Cubic CdAu2Sn from first principles

CdAu2Sn was built from MgAu2Sn (Fm-3m) by replacing Mg by Cd.

The geometry is from r2SCAN (our DFT code, 500 eV cutoff) under symmetry constraints. Values from the hybrid HSE06 (our DFT code) follow a separate relaxation.

Computing times, on virtual CPUs of a shared AMD EPYC server
Method | k-points | One run
r2SCAN (our DFT code) | 9×9×9 | 27 s on 1 CPU
r2SCAN (VASP) | 9×9×9 | not given
r2SCAN+rVV10 (our DFT code) | 9×9×9 | 14 s on 1 CPU
mBEEF (VASP) | 9×9×9 | not given
HSE06 (our DFT code) | 7×7×7 | 22 s on 4 CPUs
HISS+SOC (our DFT code) | 7×7×7 | 47 s on 12 CPUs
One run is the wall time to compute the 4-atom cell from scratch, at fixed geometry with those k-points, plus any analysis of its bands, orbitals and charges, which differs between methods.

A machine-learned potential finds that this structure, once disturbed, distorts and gains at least 76 meV per atom. The plasma energy is the unscreened one, from the bands' slopes on the Fermi surface, which was sampled on a fine grid of its own, and not on the k-mesh. It is not the plasmon's energy, which is shifted by transitions between bands. Among metals that have been measured, Drude fits to optical data mostly come within 10% of such values for simple and noble metals. They are up to about 40% lower for transition metals and their compounds, and lower still for strongly correlated ones. Spin-orbit coupling can matter with Au: in tests on metals with 5d elements, it lowered the plasma energy by 5% typically and 17% at most. The product ρλ of resistivity and mean free path follows from the Fermi surface alone, which was sampled on a fine grid of its own, and not on the k-mesh. It assumes one mean free path λ for all electrons, and gives neither ρ nor λ by itself. The smaller it is, the less resistivity a thin film's or wire's surfaces add. As a guide to real films it is rough: among metals that have been measured, fits to resistivity against thickness match it for some, and are larger for most, at times tenfold. Spin-orbit coupling can matter with Au: in tests on W and Pt, it raised ρλ by 10 to 25%. HSE06 tends to make a metal's bands too wide and its moments too large, so a GGA is often nearer to measurement.

data_CdAu2Sn
_symmetry_space_group_name_H-M 'Fm-3m'
_symmetry_Int_Tables_number 225
_cell_length_a 6.89
_cell_length_b 6.89
_cell_length_c 6.89
_cell_angle_alpha 90
_cell_angle_beta 90
_cell_angle_gamma 90
loop_
_atom_site_label
_atom_site_fract_x
_atom_site_fract_y
_atom_site_fract_z
Cd1 0 0 0
Sn1 0 0 0.5
Au1 0.25 0.25 0.25

Method | Formation energy (eV/atom) | Volume per atom (Å³) | Drude plasma energy (mean over directions), in eV | Resistivity times mean free path, ρλ (mean over directions), in 10⁻¹⁶ Ω m²
r2SCAN | −0.036 | 20.44 | 8.22 | 9.03
HSE06 | −0.040 | 20.49 | n/a | n/a

It has no band gap in r2SCAN. It has none in HSE06 or HISS+SOC either. Local-orbital optB88-vdW in the program CP2K has no result, as it failed a test of convergence.

At 0 K, PBEsol in our DFT code finds almost no stiffness against one strain, though local-orbital vdW-DF-cx in the program SIESTA finds no imaginary vibration at the zone centre.